RbAu2Br3 (Cmcm)

This crystal was derived from CsAu2I3 (Cmcm; itself made from CsCu2Cl3 by substitution) by replacing I by Br, then replacing Cs by Rb.

Method
We optimised the atoms and lattice with plane-wave PBE in Quantum ESPRESSO, keeping the symmetry. We then ran the hybrid HSE06@PBE (GPAW) on the result. For comparison we relaxed it with the machine-learned potential PET-OMAD-S.

Computing times, on virtual CPUs of a shared server
Method | k-points | One run
PBE (Quantum ESPRESSO) | 3×3×5 | 4.4 min on 2 CPUs
LAK (VASP) | 3×3×5 | not given
HSE06@PBE (GPAW) | 2×2×3 | not given
PET-OMAD-S | n/a | under 1 s on 1 CPU
One run is the wall time to compute the 12-atom cell from scratch, at fixed geometry with those k-points, plus any analysis of its bands, orbitals and charges, which differs between methods.

A machine-learned potential finds that this structure, once disturbed, distorts and gains at least 88 meV per atom. The formation energy's elemental references include the Br2 molecule.

Structure
The crystal is orthorhombic (Cmcm). Its primitive cell in extended XYZ format, in Å:
12
Lattice="5.2894 -6.9129 0 5.2894 6.9129 0 0 0 5.6311" pbc="T T T"
Br 5.289 5.47 4.223
Br 5.289 -5.47 1.408
Br 7.471 2.049 4.223
Br 3.108 -2.049 1.408
Br 3.108 2.049 4.223
Br 7.471 -2.049 1.408
Rb 5.289 -3.334 4.223
Rb 5.289 3.334 1.408
Au 8.146 0 0
Au 2.432 0 0
Au 2.432 0 2.816
Au 8.146 0 2.816

Stability
At 0 K, PET-OMAD-S finds it unstable, with imaginary vibration at the zone centre (down to 46i cm⁻¹).

Properties
Band gap (eV): PBE gives 1.38, HSE06@PBE gives 2.31
Formation energy (eV/atom): PBE gives −0.639, PET-OMAD-S gives −0.597
Volume per atom (Å³): PBE gives 34.32, PET-OMAD-S gives 30.49
Harmonic-mean electron mass (m_e): PBE gives 0.450

In PBE the gap is nearly direct; the valence edge is mainly Au d and Br p. Local-orbital LDA in the program SIESTA has no result, as it relaxes the parent to another structure.